Relaxed structures: InGa2Al3P6

A uniaxial stress strained InGa2Al3P6 along [001]. Positive strain is tensile. Indices refer to the conventional cell of the ordered crystal (Cm). The atoms and the rest of the lattice relaxed, so that the only stress is the imposed one.

InGa2Al3P6 (Cm), relaxed in PBEsol (VASP):
{"group": "Cm", "cell": {"a": 12.955, "b": 3.905, "c": 11.059, "beta": 115.22}, "sites": [["Al", "2a", 0.1677, 0.5, 0.3294], ["Al", "2a", 0.1681, 0.5, 0.839], ["Al", "2a", 0.4991, 0.5, 0.0001], ["Ga", "2a", 0.3315, 0, 0.1608], ["Ga", "2a", 0.3329, 0, 0.6712], ["In", "2a", 0.0004, 0, 0.4989], ["P", "2a", 0.0007, 0.5, 0.6398], ["P", "2a", 0.1652, 0, 0.9587], ["P", "2a", 0.1774, 0, 0.4563], ["P", "2a", 0.3269, 0.5, 0.2782], ["P", "2a", 0.3314, 0.5, 0.7935], ["P", "2a", 0.4988, 0, 0.1241]]}

InGa2Al3P6 (Cm), -1.6% uniaxial strain along [001], relaxed in PBEsol (VASP):
{"group": "Cm", "cell": {"a": 12.976, "b": 3.926, "c": 10.882, "beta": 114.75}, "sites": [["Al", "2a", 0.1676, 0.5, 0.3293], ["Al", "2a", 0.1679, 0.5, 0.839], ["Al", "2a", 0.4992, 0.5, 0.0002], ["Ga", "2a", 0.3315, 0, 0.1607], ["Ga", "2a", 0.3329, 0, 0.6715], ["In", "2a", 0.0005, 0, 0.4987], ["P", "2a", 0.0005, 0.5, 0.6399], ["P", "2a", 0.1652, 0, 0.9586], ["P", "2a", 0.1775, 0, 0.4562], ["P", "2a", 0.3269, 0.5, 0.2781], ["P", "2a", 0.3314, 0.5, 0.7939], ["P", "2a", 0.4988, 0, 0.1241]]}

InGa2Al3P6 (Cm), -0.8% uniaxial strain along [001], relaxed in PBEsol (VASP):
{"group": "Cm", "cell": {"a": 12.965, "b": 3.916, "c": 10.97, "beta": 114.98}, "sites": [["Al", "2a", 0.1677, 0.5, 0.3293], ["Al", "2a", 0.168, 0.5, 0.839], ["Al", "2a", 0.4991, 0.5, 0.0002], ["Ga", "2a", 0.3315, 0, 0.1607], ["Ga", "2a", 0.3329, 0, 0.6714], ["In", "2a", 0.0005, 0, 0.4988], ["P", "2a", 0.0006, 0.5, 0.6398], ["P", "2a", 0.1652, 0, 0.9587], ["P", "2a", 0.1775, 0, 0.4563], ["P", "2a", 0.3269, 0.5, 0.2781], ["P", "2a", 0.3314, 0.5, 0.7937], ["P", "2a", 0.4988, 0, 0.1241]]}

InGa2Al3P6 (Cm), +0.8% uniaxial strain along [001], relaxed in PBEsol (VASP):
{"group": "Cm", "cell": {"a": 12.945, "b": 3.895, "c": 11.147, "beta": 115.45}, "sites": [["Al", "2a", 0.0009, 0, 0.9999], ["Al", "2a", 0.3318, 0, 0.161], ["Al", "2a", 0.3323, 0, 0.6706], ["Ga", "2a", 0.1671, 0.5, 0.3289], ["Ga", "2a", 0.1685, 0.5, 0.8391], ["In", "2a", 0.4996, 0.5, 0.5011], ["P", "2a", 0.0012, 0.5, 0.8759], ["P", "2a", 0.1686, 0, 0.2066], ["P", "2a", 0.1732, 0, 0.7218], ["P", "2a", 0.3226, 0.5, 0.5436], ["P", "2a", 0.3348, 0.5, 0.0412], ["P", "2a", 0.4992, 0, 0.3602]]}

InGa2Al3P6 (Cm), +1.6% uniaxial strain along [001], relaxed in PBEsol (VASP):
{"group": "Cm", "cell": {"a": 12.937, "b": 3.885, "c": 11.235, "beta": 115.69}, "sites": [["Al", "2a", 0.001, 0, 0], ["Al", "2a", 0.3318, 0, 0.161], ["Al", "2a", 0.3323, 0, 0.6706], ["Ga", "2a", 0.1671, 0.5, 0.329], ["Ga", "2a", 0.1686, 0.5, 0.8391], ["In", "2a", 0.4997, 0.5, 0.501], ["P", "2a", 0.0012, 0.5, 0.876], ["P", "2a", 0.1687, 0, 0.2068], ["P", "2a", 0.1732, 0, 0.7217], ["P", "2a", 0.3227, 0.5, 0.5436], ["P", "2a", 0.3348, 0.5, 0.0412], ["P", "2a", 0.4992, 0, 0.3602]]}

InGa2Al3P6 (Cm), +1.6% uniaxial strain along [001], other dimensions held, relaxed in PBEsol (VASP):
{"group": "Cm", "cell": {"a": 12.992, "b": 3.905, "c": 11.235, "beta": 115.57}, "sites": [["Al", "2a", 0.001, 0, 0.9999], ["Al", "2a", 0.3319, 0, 0.1611], ["Al", "2a", 0.3323, 0, 0.6706], ["Ga", "2a", 0.167, 0.5, 0.329], ["Ga", "2a", 0.1686, 0.5, 0.8391], ["In", "2a", 0.4996, 0.5, 0.501], ["P", "2a", 0.0012, 0.5, 0.876], ["P", "2a", 0.1686, 0, 0.2067], ["P", "2a", 0.1731, 0, 0.7216], ["P", "2a", 0.3227, 0.5, 0.5436], ["P", "2a", 0.3348, 0.5, 0.0412], ["P", "2a", 0.4992, 0, 0.3603]]}
